Relaxed structures: Sn6Ge2SSe5Te2

In Sn6Ge2SSe5Te2, every Ge atom was replaced by Cd or Pb. Each began in the structure of Sn6Ge2SSe5Te2, and the atoms and the lattice relaxed within its symmetry.

Sn6Ge2SSe5Te2 (Pm), relaxed in r2SCAN (VASP):
{"group": "Pm", "cell": {"a": 9.524, "b": 4.09, "c": 12.637, "beta": 112.12}, "sites": [["Ge", "1a", 0.1309, 0, 0.6364], ["Ge", "1a", 0.4751, 0, 0.1249], ["S", "1b", 0.335, 0.5, 0.1514], ["Se", "1a", 0.1757, 0, 0.3459], ["Se", "1a", 0.1769, 0, 0.8484], ["Se", "1b", 0.3113, 0.5, 0.656], ["Se", "1b", 0.8247, 0.5, 0.1477], ["Se", "1b", 0.833, 0.5, 0.6429], ["Sn", "1a", 0.6251, 0, 0.6099], ["Sn", "1a", 0.9981, 0, 0.1145], ["Sn", "1b", 0.3794, 0.5, 0.3708], ["Sn", "1b", 0.4804, 0.5, 0.8884], ["Sn", "1b", 0.9054, 0.5, 0.3797], ["Sn", "1b", 0.9959, 0.5, 0.8742], ["Te", "1a", 0.6715, 0, 0.351], ["Te", "1a", 0.6816, 0, 0.8578]]}

Sn6Ge2SSe5Te2 (Pm), relaxed in PBEsol (VASP):
{"group": "Pm", "cell": {"a": 8.906, "b": 4.105, "c": 12.201, "beta": 111.41}, "sites": [["Ge", "1a", 0.1215, 0, 0.6308], ["Ge", "1a", 0.4768, 0, 0.1162], ["S", "1b", 0.3246, 0.5, 0.1423], ["Se", "1a", 0.1744, 0, 0.3561], ["Se", "1a", 0.1845, 0, 0.8532], ["Se", "1b", 0.3151, 0.5, 0.6489], ["Se", "1b", 0.8141, 0.5, 0.1455], ["Se", "1b", 0.8392, 0.5, 0.6387], ["Sn", "1a", 0.004, 0, 0.1147], ["Sn", "1a", 0.6144, 0, 0.6061], ["Sn", "1b", 0.3941, 0.5, 0.373], ["Sn", "1b", 0.4671, 0.5, 0.8926], ["Sn", "1b", 0.9264, 0.5, 0.3879], ["Sn", "1b", 0.9865, 0.5, 0.8802], ["Te", "1a", 0.6705, 0, 0.3518], ["Te", "1a", 0.6868, 0, 0.8619]]}

Sn6Pb2SSe5Te2 (Pm), relaxed in PBEsol (VASP):
{"group": "Pm", "cell": {"a": 8.709, "b": 4.269, "c": 12.479, "beta": 110.16}, "sites": [["Pb", "1a", 0.0989, 0, 0.6149], ["Pb", "1a", 0.4936, 0, 0.1104], ["S", "1b", 0.3042, 0.5, 0.1463], ["Se", "1a", 0.1719, 0, 0.3586], ["Se", "1a", 0.1897, 0, 0.8622], ["Se", "1b", 0.3399, 0.5, 0.6394], ["Se", "1b", 0.8146, 0.5, 0.1434], ["Se", "1b", 0.8372, 0.5, 0.6493], ["Sn", "1a", 0.0204, 0, 0.1222], ["Sn", "1a", 0.6075, 0, 0.6199], ["Sn", "1b", 0.3926, 0.5, 0.367], ["Sn", "1b", 0.4529, 0.5, 0.8689], ["Sn", "1b", 0.9188, 0.5, 0.3726], ["Sn", "1b", 0.9844, 0.5, 0.8813], ["Te", "1a", 0.6765, 0, 0.3708], ["Te", "1a", 0.6969, 0, 0.8729]]}

Cd2Sn6SSe5Te2 (Pm), held on the lattice of Sn6Ge2SSe5Te2, relaxed in r2SCAN (VASP):
{"group": "Pm", "cell": {"a": 9.52, "b": 4.091, "c": 12.642, "beta": 112.09}, "sites": [["Cd", "1a", 0.1535, 0, 0.6612], ["Cd", "1a", 0.4116, 0, 0.1192], ["S", "1b", 0.2769, 0.5, 0.1529], ["Se", "1a", 0.1578, 0, 0.352], ["Se", "1a", 0.2104, 0, 0.8894], ["Se", "1b", 0.3087, 0.5, 0.6324], ["Se", "1b", 0.8114, 0.5, 0.1379], ["Se", "1b", 0.8912, 0.5, 0.6548], ["Sn", "1a", 0.6705, 0, 0.601], ["Sn", "1a", 0.9929, 0, 0.1171], ["Sn", "1b", 0.0214, 0.5, 0.9044], ["Sn", "1b", 0.3606, 0.5, 0.3747], ["Sn", "1b", 0.4878, 0.5, 0.8607], ["Sn", "1b", 0.8906, 0.5, 0.3665], ["Te", "1a", 0.6594, 0, 0.3324], ["Te", "1a", 0.6953, 0, 0.8435]]}

Cd2Sn6SSe5Te2 (Pm), held on the lattice of Sn6Ge2SSe5Te2, relaxed in PBEsol (VASP):
{"group": "Pm", "cell": {"a": 8.906, "b": 4.105, "c": 12.2, "beta": 111.39}, "sites": [["Cd", "1a", 0.3073, 0, 0.8839], ["Cd", "1a", 0.4878, 0, 0.3553], ["S", "1b", 0.1278, 0.5, 0.8472], ["Se", "1a", 0.3312, 0, 0.1144], ["Se", "1a", 0.8052, 0, 0.6379], ["Se", "1b", 0.2373, 0.5, 0.3547], ["Se", "1b", 0.6649, 0.5, 0.8645], ["Se", "1b", 0.6834, 0.5, 0.3706], ["Sn", "1a", 0.0405, 0, 0.4027], ["Sn", "1a", 0.8829, 0, 0.8826], ["Sn", "1b", 0.0055, 0.5, 0.6188], ["Sn", "1b", 0.1088, 0.5, 0.1024], ["Sn", "1b", 0.5398, 0.5, 0.6261], ["Sn", "1b", 0.6049, 0.5, 0.132], ["Te", "1a", 0.3234, 0, 0.6583], ["Te", "1a", 0.8496, 0, 0.1486]]}
